Relaxed structures: Li4SiO4

One point defect at a time was put into Li4SiO4: Li vacancy (site 1 of 4); O vacancy (site 2 of 4); O vacancy (site 3 of 4). The perfect cell has 54 atoms. Its lattice was held, and the atoms relaxed.

Li4SiO4 (P-1), relaxed in PBE:
{"group": "P-1", "cell": {"a": 5.052, "b": 5.057, "c": 7.568, "alpha": 82.84, "beta": 70.95, "gamma": 68.28}, "sites": [["Li", "2i", 0.081, 0.2501, 0.4092], ["Li", "2i", 0.2368, 0.265, 0.9944], ["Li", "2i", 0.3887, 0.787, 0.8074], ["Li", "2i", 0.4917, 0.2371, 0.5556], ["O", "2i", 0.1503, 0.6649, 0.0473], ["O", "2i", 0.1824, 0.0323, 0.6316], ["O", "2i", 0.3004, 0.5201, 0.3732], ["O", "2i", 0.3596, 0.9885, 0.1939], ["Si", "2i", 0.1577, 0.7822, 0.2365]]}

A neutral Li vacancy (site 1 of 4) in Li4SiO4 (P-1), 54-atom cell, spin-polarized, relaxed in PBE:
53
Lattice="-6.9247 -4.6958 0.0066 0.5942 -4.6507 7.1631 -0.7133 4.7446 7.1427" pbc="T T T"
O -0.094 -0.193 2.573
O -3.491 -2.196 2.666
Li -4.999 -3.468 2.926
Li -1.829 -1.115 3.144
Li -0.759 1.132 3.894
Li -2.628 -3.552 4.01
Li -6.317 -5.843 4.236
Li -4.485 -1.161 4.207
O -4.395 -4.523 4.528
O -6.012 -2.438 4.452
O -0.89 -2.376 4.462
O -2.533 0.15 4.472
Si -3.559 1.014 5.444
Si -5.448 -3.643 5.454
Si -0.401 -3.613 5.469
O -1.8 -4.426 5.739
O -4.905 0.092 5.711
O -6.735 -4.617 5.772
Li -6.58 -0.983 5.753
Li -1.498 -0.927 5.77
Li -3.265 -5.659 5.887
O -4.719 -3.062 6.796
O 0.358 -3.091 6.811
O -2.832 1.414 6.839
Li -4.643 -8.107 7.132
Li -2.81 -3.359 7.115
Li -0.952 1.336 7.123
Li -6.145 -5.902 7.214
Li -4.279 -1.157 7.19
O -4.215 -6.229 7.51
O -7.155 -1.635 7.48
O -2.345 -1.503 7.497
Li -0.551 -3.796 8.422
Li -5.577 -3.622 8.525
O -0.322 0.019 8.538
O -2.323 -4.542 8.579
O -5.335 0.032 8.565
Li -3.641 1.091 8.552
Si -3.51 -5.633 8.856
Si -6.598 -0.984 8.863
Si -1.614 -0.957 8.854
O -4.614 -4.828 9.803
O -1.025 -2.189 9.807
O -2.649 -0.089 9.815
O -6.037 -2.179 9.885
Li -2.548 -3.383 10.102
Li -0.705 1.246 10.086
Li -6.313 -5.771 10.333
Li -4.37 -1.053 10.403
Li -5.233 -3.546 11.157
Li -1.944 -1.058 11.449
O -3.47 -2.349 11.688
O -0.128 0.172 11.684

A neutral O vacancy (site 2 of 4) in Li4SiO4 (P-1), 54-atom cell, relaxed in PBE:
53
Lattice="-6.9247 -4.6958 0.0066 0.5942 -4.6507 7.1631 -0.7133 4.7446 7.1427" pbc="T T T"
O -0.026 -0.095 2.642
Li -5.133 -3.517 2.909
Li -1.775 -1.007 3.145
Li -0.764 1.17 3.982
Li -2.58 -3.662 4.106
Li -6.343 -5.84 4.238
Li -4.529 -1.088 4.257
O -4.371 -4.472 4.5
O -6.007 -2.391 4.488
O -0.957 -2.408 4.479
O -2.52 0.175 4.513
Si -5.427 -3.619 5.458
Si -0.378 -3.629 5.467
Si -3.557 1.067 5.451
Li -3.381 -5.659 5.783
O -6.723 -4.596 5.757
O -1.687 -4.594 5.765
Li -1.51 -0.965 5.777
Li -6.562 -0.941 5.786
O -4.864 0.112 5.771
O -4.71 -3.059 6.811
O 0.337 -3.071 6.821
O -2.814 1.612 6.798
Li -4.649 -8.062 7.13
Li -0.892 1.297 7.113
Li -6.138 -5.88 7.194
Li -2.803 -3.45 7.163
Li -4.262 -1.203 7.182
Li -2.414 3.492 7.206
O -4.229 -6.165 7.458
O -7.397 -1.51 7.498
O -2.348 -1.533 7.505
Li -5.508 -3.674 8.529
Li -0.501 -3.646 8.538
O -5.341 -0.008 8.532
O -0.308 -0.009 8.538
Li -3.671 1.022 8.477
O -2.15 -4.785 8.589
Si -6.652 -0.962 8.841
Si -3.47 -5.807 8.899
Si -1.616 -0.967 8.851
O -4.49 -4.778 9.8
O -6.101 -2.188 9.825
O -1.064 -2.194 9.835
O -2.652 -0.062 9.788
Li -2.629 -3.52 10.061
Li -0.71 1.242 10.066
Li -6.274 -5.726 10.319
Li -4.412 -1.03 10.311
Li -5.215 -3.492 11.118
Li -1.989 -1.125 11.379
O -3.532 -2.356 11.639
O -6.973 -4.459 11.674

A neutral O vacancy (site 3 of 4) in Li4SiO4 (P-1), 54-atom cell, relaxed in PBE:
53
Lattice="-6.9247 -4.6958 0.0066 0.5942 -4.6507 7.1631 -0.7133 4.7446 7.1427" pbc="T T T"
O -3.502 -2.225 2.673
Li -4.978 -3.475 2.927
Li -1.885 -1.165 3.214
Li -2.619 -3.586 3.99
Li -0.78 1.191 4.051
Li -4.485 -1.141 4.225
Li -6.293 -5.923 4.282
O -4.365 -4.512 4.522
O -5.997 -2.42 4.467
O -0.964 -2.42 4.482
O -2.497 0.178 4.51
Si -5.424 -3.643 5.451
Si -0.377 -3.643 5.458
Si -3.552 1.048 5.458
O -6.731 -4.613 5.734
Li -3.356 -5.674 5.777
O -1.67 -4.614 5.777
Li -6.545 -0.959 5.784
Li -1.494 -0.972 5.788
O -4.847 0.077 5.768
O -4.713 -3.092 6.81
O 0.35 -3.05 6.794
O -2.82 1.606 6.807
Li -2.794 -3.411 7.108
Li -0.897 1.303 7.121
Li -4.659 -8.114 7.152
Li -6.117 -5.876 7.207
Li -4.312 -1.208 7.226
Li -2.364 3.485 7.193
O -4.191 -6.22 7.497
O -7.366 -1.527 7.483
O -2.342 -1.543 7.501
Li -5.562 -3.584 8.537
Li -0.513 -3.621 8.475
O -0.305 -0.01 8.527
Li -3.674 1.049 8.518
O -2.166 -4.69 8.553
O -5.385 0.012 8.572
Si -3.476 -5.652 8.849
Si -1.606 -0.976 8.843
Si -6.785 -0.882 8.908
O -4.523 -4.772 9.786
O -6.121 -2.159 9.849
O -1.025 -2.206 9.821
O -2.647 -0.096 9.786
Li -2.567 -3.459 10.085
Li -0.706 1.259 10.059
Li -6.281 -5.73 10.321
Li -4.463 -1.027 10.273
Li -5.21 -3.491 11.117
Li -2.019 -1.104 11.377
O -3.523 -2.378 11.64
O -6.966 -4.464 11.667
